Relaxed structures: CoCuAl2

One point defect at a time was put into CoCuAl2: Cu-on-Al antisite; Cu-on-Co antisite; Al-on-Cu antisite. The perfect cell has 32 atoms. Its lattice was held, and the atoms relaxed.

A neutral Cu-on-Al antisite in CoCuAl2 (P4/mmm), 32-atom cell, spin-polarized, relaxed in PBE:
{"group": "I4mm", "cell": {"a": 8.165, "c": 11.993}, "sites": [["Al", "2a", 0, 0, 0.362], ["Al", "2a", 0, 0, 0.6331], ["Al", "2a", 0, 0, 0.867], ["Al", "4b", 0, 0.5, 0.1335], ["Al", "4b", 0, 0.5, 0.3673], ["Al", "8c", 0.2459, 0.2459, 0.1338], ["Al", "8c", 0.2496, 0.2496, 0.8669], ["Co", "8d", 0, 0.2495, 0.7493], ["Co", "8d", 0, 0.2528, 0.2528], ["Cu", "2a", 0, 0, 0.1252], ["Cu", "8d", 0, 0.2492, 0.5005], ["Cu", "8d", 0, 0.25, 0.9995]]}

A neutral Cu-on-Co antisite in CoCuAl2 (P4/mmm), 32-atom cell, spin-polarized, relaxed in PBE:
{"group": "I4/mmm", "cell": {"a": 8.165, "c": 11.993}, "sites": [["Al", "16n", 0, 0.2498, 0.3835], ["Al", "16n", 0, 0.2539, 0.1189], ["Co", "2b", 0, 0, 0.5], ["Co", "4c", 0, 0.5, 0], ["Co", "8h", 0.2492, 0.2492, 0.5], ["Cu", "2a", 0, 0, 0], ["Cu", "4d", 0, 0.5, 0.25], ["Cu", "4e", 0, 0, 0.2516], ["Cu", "8f", 0.25, 0.25, 0.25]]}

A neutral Al-on-Cu antisite in CoCuAl2 (P4/mmm), 32-atom cell, spin-polarized, relaxed in PBE:
{"group": "I4/mmm", "cell": {"a": 8.165, "c": 11.993}, "sites": [["Al", "2a", 0, 0, 0], ["Al", "16n", 0, 0.247, 0.3666], ["Al", "16n", 0, 0.2575, 0.1353], ["Co", "4d", 0, 0.5, 0.25], ["Co", "4e", 0, 0, 0.2408], ["Co", "8f", 0.25, 0.25, 0.25], ["Cu", "2b", 0, 0, 0.5], ["Cu", "4c", 0, 0.5, 0], ["Cu", "8h", 0.2488, 0.2488, 0]]}
